Relaxed structures: Sn2Ge2S3Se5

Sheets with different numbers of (100) layers were taken from layered Sn2Ge2S3Se5, stacked as in the bulk. Indices refer to the conventional cell of the ordered crystal (Pm). Each sheet stands free in vacuum, and its atoms and in-plane lattice relaxed.

Sn2Ge2S3Se5 (Pm), relaxed in rVV10 (our DFT code):
{"group": "Pm", "cell": {"a": 5.988, "b": 7.494, "c": 6.492, "beta": 91.34}, "sites": [["Ge", "1a", 0.9978, 0, 0.5035], ["Ge", "1b", 0.0018, 0.5, 0.4936], ["S", "1a", 0.245, 0, 0.1847], ["S", "1a", 0.7613, 0, 0.817], ["S", "1b", 0.2437, 0.5, 0.1862], ["Se", "1b", 0.7354, 0.5, 0.8182], ["Se", "2c", 0.2628, 0.2493, 0.6575], ["Se", "2c", 0.7402, 0.2475, 0.3394], ["Sn", "2c", 0.0045, 0.2467, 0.0015]]}

Sn2Ge2S3Se5 (Pm), relaxed in r2SCAN+D3(BJ) (our DFT code):
{"group": "Pm", "cell": {"a": 6.126, "b": 7.302, "c": 6.322, "beta": 91.02}, "sites": [["Ge", "1a", 0, 0, 0.5023], ["Ge", "1b", 0.0009, 0.5, 0.4948], ["S", "1a", 0.2337, 0, 0.1863], ["S", "1a", 0.7725, 0, 0.8157], ["S", "1b", 0.2322, 0.5, 0.1861], ["Se", "1b", 0.7481, 0.5, 0.8168], ["Se", "2c", 0.2506, 0.25, 0.6562], ["Se", "2c", 0.7522, 0.2474, 0.3415], ["Sn", "2c", 0.0036, 0.2473, 0.0013]]}

Sn2Ge2S3Se5 (Pm), relaxed in r2SCAN+rVV10 (our DFT code):
{"group": "Pm", "cell": {"a": 6.138, "b": 7.307, "c": 6.326, "beta": 91.01}, "sites": [["Ge", "1a", 0, 0, 0.5024], ["Ge", "1b", 0.0009, 0.5, 0.4948], ["S", "1a", 0.2336, 0, 0.1862], ["S", "1a", 0.7725, 0, 0.8157], ["S", "1b", 0.2322, 0.5, 0.1861], ["Se", "1b", 0.7482, 0.5, 0.8168], ["Se", "2c", 0.2504, 0.25, 0.6562], ["Se", "2c", 0.7523, 0.2475, 0.3415], ["Sn", "2c", 0.0036, 0.2473, 0.0013]]}

A sheet of Sn2Ge2S3Se5 (Pm), 1 layer, relaxed in HSE06+D3 (VASP):
12
Lattice="7.2719 0 0 0 6.2974 0 0 0 16.1566" pbc="T T F"
Se 3.636 1.143 6.547
Se 1.796 4.112 6.571
Se 5.476 4.112 6.571
S 0 1.151 6.713
Ge 0 3.136 8.097
Ge 3.636 3.18 8.089
Sn 1.801 6.291 8.1
Sn 5.471 6.291 8.1
S 0 5.138 9.496
S 3.636 5.143 9.482
Se 1.826 2.192 9.619
Se 5.446 2.192 9.619

A sheet of Sn2Ge2S3Se5 (Pm), 1 layer, relaxed in rVV10 (our DFT code):
12
Lattice="7.4551 0 0 0 6.4412 0 0 0 16.1566" pbc="T T F"
Se 3.728 1.165 6.497
Se 1.839 4.209 6.517
Se 5.616 4.209 6.517
S 0 1.172 6.67
Ge 0 3.205 8.094
Ge 3.728 3.256 8.092
Sn 1.845 6.435 8.102
Sn 5.61 6.435 8.102
S 0 5.261 9.54
S 3.728 5.262 9.527
Se 1.871 2.239 9.673
Se 5.584 2.239 9.673

A sheet of Sn2Ge2S3Se5 (Pm), 1 layer, relaxed in r2SCAN+D3(BJ) (our DFT code):
12
Lattice="7.2993 0 0 0 6.3171 0 0 0 16.1566" pbc="T T F"
Se 3.65 1.143 6.536
Se 1.802 4.128 6.56
Se 5.497 4.128 6.56
S 0 1.152 6.701
Ge 0 3.146 8.097
Ge 3.65 3.189 8.088
Sn 1.808 6.311 8.1
Sn 5.491 6.311 8.1
S 0 5.157 9.509
S 3.65 5.161 9.494
Se 1.833 2.196 9.629
Se 5.466 2.196 9.629

A sheet of Sn2Ge2S3Se5 (Pm), 1 layer, relaxed in r2SCAN+rVV10 (our DFT code):
12
Lattice="7.2966 0 0 0 6.3126 0 0 0 16.1566" pbc="T T F"
Se 3.648 1.143 6.536
Se 1.802 4.125 6.56
Se 5.495 4.125 6.56
S 0 1.151 6.7
Ge 0 3.144 8.096
Ge 3.648 3.187 8.088
Sn 1.808 6.306 8.101
Sn 5.489 6.306 8.101
S 0 5.153 9.509
S 3.648 5.157 9.496
Se 1.832 2.195 9.629
Se 5.464 2.195 9.629

A sheet of Sn2Ge2S3Se5 (Pm), 2 layers, relaxed in HSE06+D3 (VASP):
24
Lattice="7.2715 0 0 0 6.2987 0 0 0 22.1407" pbc="T T F"
Se 3.636 1.13 6.4
Se 1.797 4.104 6.423
Se 5.474 4.104 6.423
S 0 1.137 6.561
Ge 0 3.125 7.944
Ge 3.636 3.168 7.939
Sn 1.8 6.283 7.954
Sn 5.471 6.283 7.954
S 0 5.134 9.349
S 3.636 5.136 9.336
Se 1.822 2.185 9.465
Se 5.449 2.185 9.465
Se 3.636 1.278 12.683
Se 1.798 4.254 12.706
Se 5.474 4.254 12.706
S 0 1.288 12.842
Sn 1.8 0.134 14.235
Sn 5.471 0.134 14.235
Ge 0 3.279 14.225
Ge 3.636 3.325 14.223
S 0 5.282 15.629
S 3.636 5.287 15.619
Se 1.824 2.335 15.75
Se 5.447 2.335 15.75

A sheet of Sn2Ge2S3Se5 (Pm), 2 layers, relaxed in rVV10 (our DFT code):
24
Lattice="7.4743 0 0 0 6.4695 0 0 0 22.1407" pbc="T T F"
Se 3.737 1.158 6.499
Se 1.851 4.219 6.52
Se 5.623 4.219 6.52
S 0 1.156 6.655
Ge 0 3.201 8.078
Ge 3.737 3.256 8.099
Sn 1.846 6.453 8.095
Sn 5.628 6.453 8.095
S 0 5.296 9.54
S 3.737 5.291 9.533
Se 1.862 2.24 9.662
Se 5.612 2.24 9.662
Se 3.737 1.284 12.483
Se 1.843 4.38 12.51
Se 5.631 4.38 12.51
S 0 1.306 12.654
Sn 1.847 0.136 14.1
Sn 5.628 0.136 14.1
Ge 0 3.366 14.072
Ge 3.737 3.427 14.072
S 0 5.433 15.533
S 3.737 5.429 15.52
Se 1.877 2.398 15.651
Se 5.597 2.398 15.651

A sheet of Sn2Ge2S3Se5 (Pm), 2 layers, relaxed in r2SCAN+D3(BJ) (our DFT code):
24
Lattice="7.301 0 0 0 6.3185 0 0 0 22.1407" pbc="T T F"
Se 3.65 1.128 6.461
Se 1.805 4.118 6.483
Se 5.496 4.118 6.483
S 0 1.133 6.618
Ge 0 3.13 8.012
Ge 3.65 3.175 8.011
Sn 1.807 6.3 8.025
Sn 5.494 6.3 8.025
S 0 5.153 9.434
S 3.65 5.155 9.422
Se 1.827 2.188 9.544
Se 5.474 2.188 9.544
Se 3.65 1.276 12.601
Se 1.804 4.273 12.625
Se 5.497 4.273 12.625
S 0 1.29 12.758
Sn 1.807 0.137 14.166
Sn 5.494 0.137 14.166
Ge 0 3.293 14.153
Ge 3.65 3.339 14.151
S 0 5.305 15.573
S 3.65 5.308 15.561
Se 1.832 2.343 15.688
Se 5.469 2.343 15.688

A sheet of Sn2Ge2S3Se5 (Pm), 2 layers, relaxed in r2SCAN+rVV10 (our DFT code):
24
Lattice="7.3015 0 0 0 6.3194 0 0 0 22.1407" pbc="T T F"
Se 3.651 1.145 6.455
Se 1.806 4.135 6.478
Se 5.496 4.135 6.478
S 0 1.15 6.611
Ge 0 3.147 8.006
Ge 3.651 3.192 8.007
Sn 1.807 6.317 8.019
Sn 5.494 6.317 8.019
S 0 5.169 9.431
S 3.651 5.172 9.42
Se 1.826 2.204 9.541
Se 5.475 2.204 9.541
Se 3.651 1.261 12.604
Se 1.805 4.259 12.629
Se 5.497 4.259 12.629
S 0 1.274 12.761
Sn 1.808 0.12 14.171
Sn 5.494 0.12 14.171
Ge 0 3.276 14.158
Ge 3.651 3.324 14.156
S 0 5.288 15.579
S 3.651 5.292 15.568
Se 1.832 2.327 15.693
Se 5.47 2.327 15.693

A sheet of Sn2Ge2S3Se5 (Pm), 3 layers, relaxed in HSE06+D3 (VASP):
36
Lattice="7.2706 0 0 0 6.2982 0 0 0 28.1249" pbc="T T F"
Se 3.635 1.153 6.298
Se 1.797 4.127 6.32
Se 5.473 4.127 6.32
S 0 1.16 6.458
Ge 0 3.146 7.839
Ge 3.635 3.191 7.835
Sn 1.8 0.006 7.852
Sn 5.471 0.006 7.852
S 0 5.156 9.245
S 3.635 5.158 9.232
Se 1.822 2.208 9.359
Se 5.449 2.208 9.359
Se 3.635 1.266 12.535
Se 1.799 4.244 12.559
Se 5.472 4.244 12.559
S 0 1.274 12.689
Sn 1.799 0.123 14.085
Sn 5.472 0.123 14.085
Ge 0 3.265 14.071
Ge 3.635 3.313 14.071
S 0 5.275 15.479
S 3.635 5.277 15.468
Se 1.821 2.326 15.591
Se 5.45 2.326 15.591
Se 3.635 1.388 18.774
Se 1.798 4.363 18.799
Se 5.473 4.363 18.799
S 0 1.398 18.933
Sn 1.8 0.244 20.324
Sn 5.471 0.244 20.324
Ge 0 3.389 20.316
Ge 3.635 3.434 20.314
S 0 5.391 21.718
S 3.635 5.396 21.708
Se 1.824 2.443 21.839
Se 5.446 2.443 21.839

A sheet of Sn2Ge2S3Se5 (Pm), 3 layers, relaxed in rVV10 (our DFT code):
36
Lattice="7.4803 0 0 0 6.4779 0 0 0 28.1249" pbc="T T F"
Se 3.74 1.14 6.497
Se 1.852 4.206 6.518
Se 5.629 4.206 6.518
S 0 1.138 6.654
Ge 0 3.187 8.076
Ge 3.74 3.242 8.094
Sn 1.848 6.443 8.092
Sn 5.632 6.443 8.092
S 0 5.284 9.535
S 3.74 5.28 9.527
Se 1.865 2.225 9.658
Se 5.615 2.225 9.658
Se 3.74 1.274 12.484
Se 1.853 4.376 12.512
Se 5.627 4.376 12.512
S 0 1.286 12.638
Sn 1.846 0.126 14.095
Sn 5.635 0.126 14.095
Ge 0 3.351 14.055
Ge 3.74 3.415 14.08
S 3.74 5.443 15.529
S 0 5.451 15.535
Se 1.864 2.392 15.642
Se 5.616 2.392 15.642
Se 3.74 1.44 18.471
Se 1.844 4.538 18.499
Se 5.636 4.538 18.499
S 0 1.461 18.642
Sn 1.848 0.289 20.087
Sn 5.632 0.289 20.087
Ge 0 3.523 20.06
Ge 3.74 3.584 20.059
S 0 5.596 21.519
S 3.74 5.591 21.505
Se 1.879 2.554 21.637
Se 5.602 2.554 21.637

A sheet of Sn2Ge2S3Se5 (Pm), 3 layers, relaxed in r2SCAN+D3(BJ) (our DFT code):
36
Lattice="7.3014 0 0 0 6.3209 0 0 0 28.1249" pbc="T T F"
Se 3.651 1.137 6.387
Se 1.805 4.128 6.41
Se 5.496 4.128 6.41
S 0 1.142 6.544
Ge 0 3.14 7.938
Ge 3.651 3.185 7.937
Sn 1.807 6.311 7.951
Sn 5.494 6.311 7.951
S 3.651 5.165 9.349
S 0 5.163 9.36
Se 1.827 2.197 9.47
Se 5.475 2.197 9.47
Se 3.651 1.262 12.525
Se 1.807 4.266 12.549
Se 5.494 4.266 12.549
S 0 1.272 12.674
Sn 1.806 0.124 14.09
Sn 5.495 0.124 14.09
Ge 0 3.277 14.068
Ge 3.651 3.326 14.074
S 0 5.301 15.498
S 3.651 5.302 15.49
Se 1.825 2.333 15.603
Se 5.476 2.333 15.603
Se 3.651 1.401 18.658
Se 1.804 4.399 18.684
Se 5.497 4.399 18.684
S 0 1.414 18.815
Sn 1.807 0.26 20.223
Sn 5.494 0.26 20.223
Ge 0 3.417 20.211
Ge 3.651 3.464 20.209
S 0 5.43 21.63
S 3.651 5.433 21.619
Se 1.832 2.466 21.745
Se 5.47 2.466 21.745

A sheet of Sn2Ge2S3Se5 (Pm), 3 layers, relaxed in r2SCAN+rVV10 (our DFT code):
36
Lattice="7.3021 0 0 0 6.3224 0 0 0 28.1249" pbc="T T F"
Se 3.651 1.15 6.367
Se 1.806 4.141 6.39
Se 5.496 4.141 6.39
S 0 1.155 6.523
Sn 1.808 0.002 7.931
Sn 5.494 0.002 7.931
Ge 0 3.153 7.918
Ge 3.651 3.198 7.918
S 0 5.176 9.342
S 3.651 5.178 9.332
Se 1.827 2.209 9.453
Se 5.475 2.209 9.453
Se 3.651 1.263 12.522
Se 1.807 4.268 12.546
Se 5.495 4.268 12.546
S 0 1.273 12.671
Sn 1.806 0.125 14.09
Sn 5.496 0.125 14.09
Ge 0 3.279 14.068
Ge 3.651 3.327 14.074
S 0 5.302 15.502
S 3.651 5.303 15.493
Se 1.825 2.333 15.606
Se 5.477 2.333 15.606
Se 3.651 1.389 18.676
Se 1.804 4.388 18.701
Se 5.498 4.388 18.701
S 0 1.402 18.833
Sn 1.808 0.247 20.243
Sn 5.494 0.247 20.243
Ge 0 3.405 20.231
Ge 3.651 3.452 20.227
S 3.651 5.421 21.64
S 0 5.418 21.652
Se 1.832 2.454 21.765
Se 5.47 2.454 21.765
